Relaxed structures: TaS2

Sheets with different numbers of (0001) layers were taken from layered TaS2, stacked as in the bulk. Each sheet stands free in vacuum, and its atoms and in-plane lattice relaxed.

A sheet of TaS2 (P63/mmc), 3 layers, relaxed in PBE+D3(BJ):
9
Lattice="3.304 0 0 -1.652 2.8614 0 0 0 27.8749" pbc="T T F"
S 0 1.908 6.49
Ta 0 0 8.066
S 0 1.908 9.626
S 1.652 0.954 12.373
Ta 0 0 13.937
S 1.652 0.954 15.502
S 0 1.908 18.249
Ta 0 0 19.809
S 0 1.908 21.385
